Relaxed structures: Y4CGa2

In Y4CGa2, every Y atom was replaced by Sc, Nd or Lu. Each began in the structure of Y4CGa2, and the atoms and the lattice relaxed within its symmetry.

Y4CGa2 (I4/mmm), relaxed in r2SCAN+D3(BJ)-ATM (our DFT code):
{"group": "I4/mmm", "cell": {"a": 4.868, "c": 14.073}, "sites": [["C", "2a", 0, 0, 0], ["Ga", "4e", 0, 0, 0.377], ["Y", "4c", 0, 0.5, 0], ["Y", "4e", 0, 0, 0.1732]]}

Y4CGa2 (I4/mmm), relaxed in mBEEF (VASP):
{"group": "I4/mmm", "cell": {"a": 4.894, "c": 14.066}, "sites": [["C", "2a", 0, 0, 0], ["Ga", "4e", 0, 0, 0.3778], ["Y", "4c", 0, 0.5, 0], ["Y", "4e", 0, 0, 0.173]]}

Y4CGa2 (I4/mmm), relaxed in HSE06 (our DFT code):
{"group": "I4/mmm", "cell": {"a": 4.886, "c": 14.124}, "sites": [["C", "2a", 0, 0, 0], ["Ga", "4e", 0, 0, 0.3775], ["Y", "4c", 0, 0.5, 0], ["Y", "4e", 0, 0, 0.1721]]}

Y4CGa2 (I4/mmm), relaxed in vdW-DF-cx (SIESTA):
{"group": "I4/mmm", "cell": {"a": 4.838, "c": 14.075}, "sites": [["C", "2a", 0, 0, 0], ["Ga", "4e", 0, 0, 0.3766], ["Y", "4c", 0, 0.5, 0], ["Y", "4e", 0, 0, 0.1734]]}

Sc4CGa2 (I4/mmm), relaxed in PBEsol (our DFT code):
{"group": "I4/mmm", "cell": {"a": 4.442, "c": 13.341}, "sites": [["C", "2a", 0, 0, 0], ["Ga", "4e", 0, 0, 0.373], ["Sc", "4c", 0, 0.5, 0], ["Sc", "4e", 0, 0, 0.168]]}

Sc4CGa2 (I4/mmm), relaxed in mBEEF (VASP):
{"group": "I4/mmm", "cell": {"a": 4.483, "c": 13.588}, "sites": [["C", "2a", 0, 0, 0], ["Ga", "4e", 0, 0, 0.3714], ["Sc", "4c", 0, 0.5, 0], ["Sc", "4e", 0, 0, 0.1683]]}

Sc4CGa2 (I4/mmm), relaxed in HSE06 (our DFT code):
{"group": "I4/mmm", "cell": {"a": 4.485, "c": 13.484}, "sites": [["C", "2a", 0, 0, 0], ["Ga", "4e", 0, 0, 0.3729], ["Sc", "4c", 0, 0.5, 0], ["Sc", "4e", 0, 0, 0.1663]]}

Sc4CGa2 (I4/mmm), relaxed in vdW-DF-cx (SIESTA):
{"group": "I4/mmm", "cell": {"a": 4.446, "c": 13.492}, "sites": [["C", "2a", 0, 0, 0], ["Ga", "4e", 0, 0, 0.3717], ["Sc", "4c", 0, 0.5, 0], ["Sc", "4e", 0, 0, 0.1674]]}

Lu4CGa2 (I4/mmm), relaxed in PBEsol (our DFT code):
{"group": "I4/mmm", "cell": {"a": 4.65, "c": 13.788}, "sites": [["C", "2a", 0, 0, 0], ["Ga", "4e", 0, 0, 0.3749], ["Lu", "4c", 0, 0.5, 0], ["Lu", "4e", 0, 0, 0.1713]]}

Lu4CGa2 (I4/mmm), relaxed in r2SCAN+D3(BJ)-ATM (our DFT code):
{"group": "I4/mmm", "cell": {"a": 4.675, "c": 13.857}, "sites": [["C", "2a", 0, 0, 0], ["Ga", "4e", 0, 0, 0.3743], ["Lu", "4c", 0, 0.5, 0], ["Lu", "4e", 0, 0, 0.1711]]}

Lu4CGa2 (I4/mmm), relaxed in mBEEF (VASP):
{"group": "I4/mmm", "cell": {"a": 4.658, "c": 13.955}, "sites": [["C", "2a", 0, 0, 0], ["Ga", "4e", 0, 0, 0.372], ["Lu", "4c", 0, 0.5, 0], ["Lu", "4e", 0, 0, 0.1708]]}

Lu4CGa2 (I4/mmm), relaxed in HSE06 (our DFT code):
{"group": "I4/mmm", "cell": {"a": 4.734, "c": 13.989}, "sites": [["C", "2a", 0, 0, 0], ["Ga", "4e", 0, 0, 0.375], ["Lu", "4c", 0, 0.5, 0], ["Lu", "4e", 0, 0, 0.1701]]}

Lu4CGa2 (I4/mmm), relaxed in vdW-DF-cx (SIESTA):
{"group": "I4/mmm", "cell": {"a": 4.662, "c": 13.88}, "sites": [["C", "2a", 0, 0, 0], ["Ga", "4e", 0, 0, 0.3743], ["Lu", "4c", 0, 0.5, 0], ["Lu", "4e", 0, 0, 0.1716]]}

Sc4CGa2 (I4/mmm), held on the lattice of Y4CGa2, relaxed in r2SCAN (our DFT code):
{"group": "I4/mmm", "cell": {"a": 4.884, "c": 14.14}, "sites": [["C", "2a", 0, 0, 0], ["Ga", "4e", 0, 0, 0.3812], ["Sc", "4c", 0, 0.5, 0], ["Sc", "4e", 0, 0, 0.1553]]}

Sc4CGa2 (I4/mmm), held on the lattice of Y4CGa2, relaxed in PBEsol (our DFT code):
{"group": "I4/mmm", "cell": {"a": 4.831, "c": 13.995}, "sites": [["C", "2a", 0, 0, 0], ["Ga", "4e", 0, 0, 0.3806], ["Sc", "4c", 0, 0.5, 0], ["Sc", "4e", 0, 0, 0.157]]}

Sc4CGa2 (I4/mmm), held on the lattice of Y4CGa2, relaxed in HSE06 (our DFT code):
{"group": "I4/mmm", "cell": {"a": 4.887, "c": 14.124}, "sites": [["C", "2a", 0, 0, 0], ["Ga", "4e", 0, 0, 0.3818], ["Sc", "4c", 0, 0.5, 0], ["Sc", "4e", 0, 0, 0.1544]]}

Sc4CGa2 (I4/mmm), held on the lattice of Y4CGa2, relaxed in vdW-DF-cx (SIESTA):
{"group": "I4/mmm", "cell": {"a": 4.839, "c": 14.075}, "sites": [["C", "2a", 0, 0, 0], ["Ga", "4e", 0, 0, 0.3789], ["Sc", "4c", 0, 0.5, 0], ["Sc", "4e", 0, 0, 0.1572]]}
